Relaxed structures: SnSiO4

One point defect at a time was put into strained SnSiO4: O vacancy (4-fold site); Si vacancy; Sn-on-Si antisite. The perfect cell has 24 atoms. Its lattice was held, and the atoms relaxed.

SnSiO4 (Cmmm), under +1.5% of biaxial strain in the (010) plane ({110} on the underlying tetragonal axes), relaxed in PBEsol (VASP):
{"group": "Cmmm", "cell": {"a": 6.374, "b": 6.415, "c": 3.001}, "sites": [["O", "4g", 0.2192, 0.5, 0], ["O", "4j", 0, 0.1767, 0.5], ["Si", "2a", 0, 0, 0], ["Sn", "2c", 0, 0.5, 0.5]]}

A neutral O vacancy (4-fold site) in SnSiO4 (Cmmm), under +1.5% of biaxial strain in the (010) plane ({110} on the underlying tetragonal axes), 24-atom cell, relaxed in PBEsol (VASP):
{"group": "Imm2", "cell": {"a": 6.374, "b": 12.005, "c": 6.415}, "sites": [["O", "2a", 0, 0, 0.8856], ["O", "2b", 0, 0.5, 0.1822], ["O", "2b", 0, 0.5, 0.8253], ["O", "4d", 0, 0.2509, 0.8217], ["O", "4d", 0, 0.2534, 0.1774], ["O", "8e", 0.2198, 0.3729, 0.5112], ["O", "8e", 0.22, 0.1215, 0.5056], ["Si", "4d", 0, 0.1355, 0.9837], ["Si", "4d", 0, 0.3786, 0.0067], ["Sn", "2a", 0, 0, 0.3791], ["Sn", "2b", 0, 0.5, 0.5011], ["Sn", "4d", 0, 0.2446, 0.5018]]}

A neutral Si vacancy in SnSiO4 (Cmmm), under +1.5% of biaxial strain in the (010) plane ({110} on the underlying tetragonal axes), 24-atom cell, spin-polarized, relaxed in PBEsol (VASP):
{"group": "Immm", "cell": {"a": 6.374, "b": 6.415, "c": 12.005}, "sites": [["O", "4e", 0.214, 0.5, 0.5], ["O", "4f", 0.2131, 0.5, 0], ["O", "8l", 0, 0.1745, 0.3812], ["O", "8l", 0, 0.1866, 0.1586], ["O", "8m", 0.2178, 0.5, 0.2483], ["Si", "2c", 0, 0, 0.5], ["Si", "4i", 0, 0, 0.262], ["Sn", "4j", 0, 0.5, 0.1245], ["Sn", "4j", 0, 0.5, 0.3768]]}

A neutral Sn-on-Si antisite in SnSiO4 (Cmmm), under +1.5% of biaxial strain in the (010) plane ({110} on the underlying tetragonal axes), 24-atom cell, relaxed in PBEsol (VASP):
{"group": "Immm", "cell": {"a": 6.374, "b": 6.415, "c": 12.005}, "sites": [["O", "4e", 0.1956, 0.5, 0.5], ["O", "4f", 0.2145, 0.5, 0], ["O", "8l", 0, 0.1758, 0.378], ["O", "8l", 0, 0.1852, 0.1424], ["O", "8m", 0.2201, 0.5, 0.2484], ["Si", "2c", 0, 0, 0.5], ["Si", "4i", 0, 0, 0.2573], ["Sn", "2a", 0, 0, 0], ["Sn", "4j", 0, 0.5, 0.1266], ["Sn", "4j", 0, 0.5, 0.3705]]}
